Relaxed structures: Ti2NiCN2

In Ti2NiCN2, every Ni atom was replaced by Si or Pb. Each began in the structure of Ti2NiCN2, and the atoms and the lattice relaxed within its symmetry.

Ti2PbCN2 (P3m1), held on the lattice of Ti2NiCN2, relaxed in PBEsol (GPAW):
{"group": "P3m1", "cell": {"a": 2.999, "c": 7.536}, "sites": [["C", "1a", 0, 0, 0.8722], ["N", "1b", "1/3", "2/3", 0.4522], ["N", "1c", "2/3", "1/3", 0.1685], ["Pb", "1c", "2/3", "1/3", 0.6752], ["Ti", "1a", 0, 0, 0.3123], ["Ti", "1b", "1/3", "2/3", 0.0196]]}
